Relaxed structures: SnSi5Ge6

In SnSi5Ge6, one Si atom in 20 (site 2 of 5) was replaced by B, Al or Bi. All runs used one cell of 48 atoms, in which the atoms and the lattice relaxed.

SnSi5Ge6 (P3m1), relaxed in PBEsol (GPAW):
{"group": "P3m1", "cell": {"a": 3.987, "c": 19.581}, "sites": [["Ge", "1a", 0, 0, 0.3635], ["Ge", "1a", 0, 0, 0.8775], ["Ge", "1b", "1/3", "2/3", 0.2017], ["Ge", "1b", "1/3", "2/3", 0.7151], ["Ge", "1c", "2/3", "1/3", 0.0394], ["Ge", "1c", "2/3", "1/3", 0.5539], ["Si", "1a", 0, 0, 0.0003], ["Si", "1b", "1/3", "2/3", 0.3245], ["Si", "1b", "1/3", "2/3", 0.8381], ["Si", "1c", "2/3", "1/3", 0.1623], ["Si", "1c", "2/3", "1/3", 0.6756], ["Sn", "1a", 0, 0, 0.498]]}

SnSi5Ge6 (P3m1), relaxed in r2SCAN (VASP):
{"group": "P3m1", "cell": {"a": 3.993, "c": 19.576}, "sites": [["Ge", "1a", 0, 0, 0.3644], ["Ge", "1a", 0, 0, 0.8771], ["Ge", "1b", "1/3", "2/3", 0.2021], ["Ge", "1b", "1/3", "2/3", 0.7145], ["Ge", "1c", "2/3", "1/3", 0.0396], ["Ge", "1c", "2/3", "1/3", 0.5533], ["Si", "1a", 0, 0, 0.9999], ["Si", "1b", "1/3", "2/3", 0.3251], ["Si", "1b", "1/3", "2/3", 0.8374], ["Si", "1c", "2/3", "1/3", 0.1624], ["Si", "1c", "2/3", "1/3", 0.6749], ["Sn", "1a", 0, 0, 0.4994]]}

B substituting for Si (site 2 of 5) in SnSi5Ge6 (P3m1), 1 in 20, spin-polarized, relaxed in PBEsol (GPAW):
{"group": "P3m1", "cell": {"a": 7.925, "c": 19.497}, "sites": [["B", "1a", 0, 0, 0.8381], ["Ge", "1a", 0, 0, 0.446], ["Ge", "1a", 0, 0, 0.947], ["Ge", "1b", "1/3", "2/3", 0.283], ["Ge", "1b", "1/3", "2/3", 0.8008], ["Ge", "1c", "2/3", "1/3", 0.121], ["Ge", "1c", "2/3", "1/3", 0.6434], ["Ge", "3d", 0.0016, 0.5008, 0.9592], ["Ge", "3d", 0.1656, 0.3313, 0.1195], ["Ge", "3d", 0.1662, 0.3325, 0.6381], ["Ge", "3d", 0.3023, 0.1512, 0.8041], ["Ge", "3d", 0.3333, 0.1666, 0.2838], ["Ge", "3d", 0.5012, 0.0024, 0.4464], ["Si", "1a", 0, 0, 0.324], ["Si", "1b", "1/3", "2/3", 0.1588], ["Si", "1b", "1/3", "2/3", 0.6773], ["Si", "1c", "2/3", "1/3", 0.9978], ["Si", "3d", 0.1633, 0.3267, 0.9959], ["Si", "3d", 0.3295, 0.1648, 0.6803], ["Si", "3d", 0.3331, 0.1665, 0.1606], ["Si", "3d", 0.5001, 0.0003, 0.3241], ["Si", "3d", 0.5021, 0.0043, 0.8361], ["Sn", "1c", "2/3", "1/3", 0.5073], ["Sn", "3d", 0.1669, 0.3337, 0.5037]]}

B substituting for Si (site 2 of 5) in SnSi5Ge6 (P3m1), 1 in 20, spin-polarized, relaxed in r2SCAN (VASP):
{"group": "P3m1", "cell": {"a": 7.927, "c": 19.519}, "sites": [["B", "1a", 0, 0, 0.8384], ["Ge", "1a", 0, 0, 0.4457], ["Ge", "1a", 0, 0, 0.9478], ["Ge", "1b", "1/3", "2/3", 0.2832], ["Ge", "1b", "1/3", "2/3", 0.8005], ["Ge", "1c", "2/3", "1/3", 0.1211], ["Ge", "1c", "2/3", "1/3", 0.6429], ["Ge", "3d", 0.0015, 0.5007, 0.9593], ["Ge", "3d", 0.1657, 0.3314, 0.1197], ["Ge", "3d", 0.1662, 0.3325, 0.6381], ["Ge", "3d", 0.3041, 0.152, 0.8037], ["Ge", "3d", 0.3333, 0.1666, 0.2838], ["Ge", "3d", 0.501, 0.002, 0.4461], ["Si", "1a", 0, 0, 0.324], ["Si", "1b", "1/3", "2/3", 0.1592], ["Si", "1b", "1/3", "2/3", 0.6772], ["Si", "1c", "2/3", "1/3", 0.9982], ["Si", "3d", 0.1637, 0.3274, 0.9964], ["Si", "3d", 0.3297, 0.1649, 0.6801], ["Si", "3d", 0.333, 0.1665, 0.1608], ["Si", "3d", 0.5001, 0.0003, 0.3241], ["Si", "3d", 0.5017, 0.0035, 0.8365], ["Sn", "1c", "2/3", "1/3", 0.5064], ["Sn", "3d", 0.1668, 0.3336, 0.5033]]}

Al substituting for Si (site 2 of 5) in SnSi5Ge6 (P3m1), 1 in 20, relaxed in PBEsol (GPAW):
{"group": "P3m1", "cell": {"a": 7.988, "c": 19.623}, "sites": [["Al", "1a", 0, 0, 0.8378], ["Ge", "1a", 0, 0, 0.4464], ["Ge", "1a", 0, 0, 0.9629], ["Ge", "1b", "1/3", "2/3", 0.2857], ["Ge", "1b", "1/3", "2/3", 0.799], ["Ge", "1c", "2/3", "1/3", 0.1222], ["Ge", "1c", "2/3", "1/3", 0.6334], ["Ge", "3d", 0.0006, 0.5003, 0.9599], ["Ge", "3d", 0.0013, 0.5006, 0.4461], ["Ge", "3d", 0.1663, 0.3326, 0.637], ["Ge", "3d", 0.1677, 0.3354, 0.1231], ["Ge", "3d", 0.3334, 0.1667, 0.2849], ["Ge", "3d", 0.3357, 0.1678, 0.7977], ["Si", "1a", 0, 0, 0.3246], ["Si", "1b", "1/3", "2/3", 0.1635], ["Si", "1b", "1/3", "2/3", 0.6757], ["Si", "1c", "2/3", "1/3", 0.9991], ["Si", "3d", 0.0001, 0.5001, 0.3245], ["Si", "3d", 0.1664, 0.3329, 0.0005], ["Si", "3d", 0.3332, 0.1666, 0.1619], ["Si", "3d", 0.3369, 0.1685, 0.6753], ["Si", "3d", 0.5017, 0.0035, 0.8364], ["Sn", "1c", "2/3", "1/3", 0.5001], ["Sn", "3d", 0.1666, 0.3333, 0.5025]]}

Al substituting for Si (site 2 of 5) in SnSi5Ge6 (P3m1), 1 in 20, relaxed in r2SCAN (VASP):
{"group": "P3m1", "cell": {"a": 7.987, "c": 19.642}, "sites": [["Al", "1a", 0, 0, 0.8378], ["Ge", "1a", 0, 0, 0.4461], ["Ge", "1a", 0, 0, 0.9627], ["Ge", "1b", "1/3", "2/3", 0.2854], ["Ge", "1b", "1/3", "2/3", 0.799], ["Ge", "1c", "2/3", "1/3", 0.1222], ["Ge", "1c", "2/3", "1/3", 0.6339], ["Ge", "3d", 0.0005, 0.5002, 0.9599], ["Ge", "3d", 0.001, 0.5005, 0.4457], ["Ge", "3d", 0.1663, 0.3327, 0.6372], ["Ge", "3d", 0.1676, 0.3352, 0.123], ["Ge", "3d", 0.3334, 0.1667, 0.2847], ["Ge", "3d", 0.3356, 0.1678, 0.7978], ["Si", "1a", 0, 0, 0.3245], ["Si", "1b", "1/3", "2/3", 0.1633], ["Si", "1b", "1/3", "2/3", 0.676], ["Si", "1c", "2/3", "1/3", 0.9993], ["Si", "3d", 0.0002, 0.5001, 0.3245], ["Si", "3d", 0.1663, 0.3327, 0.0005], ["Si", "3d", 0.3332, 0.1666, 0.1619], ["Si", "3d", 0.3367, 0.1684, 0.6756], ["Si", "3d", 0.5018, 0.0036, 0.8366], ["Sn", "1c", "2/3", "1/3", 0.5003], ["Sn", "3d", 0.1667, 0.3333, 0.5023]]}

Bi substituting for Si (site 2 of 5) in SnSi5Ge6 (P3m1), 1 in 20, relaxed in PBEsol (GPAW):
{"group": "P3m1", "cell": {"a": 8.05, "c": 19.594}, "sites": [["Bi", "1a", 0, 0, 0.837], ["Ge", "1a", 0, 0, 0.447], ["Ge", "1a", 0, 0, 0.975], ["Ge", "1b", "1/3", "2/3", 0.2863], ["Ge", "1b", "1/3", "2/3", 0.7971], ["Ge", "1c", "2/3", "1/3", 0.124], ["Ge", "1c", "2/3", "1/3", 0.6296], ["Ge", "3d", 0.0028, 0.5014, 0.4461], ["Ge", "3d", 0.1673, 0.3346, 0.6355], ["Ge", "3d", 0.1675, 0.3351, 0.1253], ["Ge", "3d", 0.3333, "1/6", 0.2861], ["Ge", "3d", 0.3669, 0.1834, 0.7929], ["Ge", "3d", 0.5008, 0.0015, 0.962], ["Si", "1a", 0, 0, 0.325], ["Si", "1b", "1/3", "2/3", 0.164], ["Si", "1b", "1/3", "2/3", 0.6742], ["Si", "1c", "2/3", "1/3", 0.0009], ["Si", "3d", 0.0009, 0.5004, 0.3245], ["Si", "3d", 0.0026, 0.5013, 0.8386], ["Si", "3d", 0.1695, 0.3391, 0.0026], ["Si", "3d", 0.3334, 0.1667, 0.1628], ["Si", "3d", 0.3382, 0.1691, 0.671], ["Sn", "1c", "2/3", "1/3", 0.496], ["Sn", "3d", 0.1665, 0.3331, 0.5004]]}

Bi substituting for Si (site 2 of 5) in SnSi5Ge6 (P3m1), 1 in 20, relaxed in r2SCAN (VASP):
{"group": "P3m1", "cell": {"a": 8.054, "c": 19.617}, "sites": [["Bi", "1a", 0, 0, 0.837], ["Ge", "1a", 0, 0, 0.4469], ["Ge", "1a", 0, 0, 0.975], ["Ge", "1b", "1/3", "2/3", 0.2863], ["Ge", "1b", "1/3", "2/3", 0.7973], ["Ge", "1c", "2/3", "1/3", 0.1238], ["Ge", "1c", "2/3", "1/3", 0.6297], ["Ge", "3d", 0.0024, 0.5012, 0.446], ["Ge", "3d", 0.1673, 0.3346, 0.6355], ["Ge", "3d", 0.1677, 0.3354, 0.1253], ["Ge", "3d", 0.3334, 0.1667, 0.2861], ["Ge", "3d", 0.367, 0.1835, 0.793], ["Ge", "3d", 0.5007, 0.0014, 0.9619], ["Si", "1a", 0, 0, 0.3251], ["Si", "1b", "1/3", "2/3", 0.1643], ["Si", "1b", "1/3", "2/3", 0.6745], ["Si", "1c", "2/3", "1/3", 0.0009], ["Si", "3d", 0.0008, 0.5004, 0.3247], ["Si", "3d", 0.002, 0.501, 0.8385], ["Si", "3d", 0.1694, 0.3388, 0.0027], ["Si", "3d", 0.3335, 0.1667, 0.1629], ["Si", "3d", 0.3381, 0.169, 0.6712], ["Sn", "1c", "2/3", "1/3", 0.4958], ["Sn", "3d", 0.1666, 0.3332, 0.4999]]}
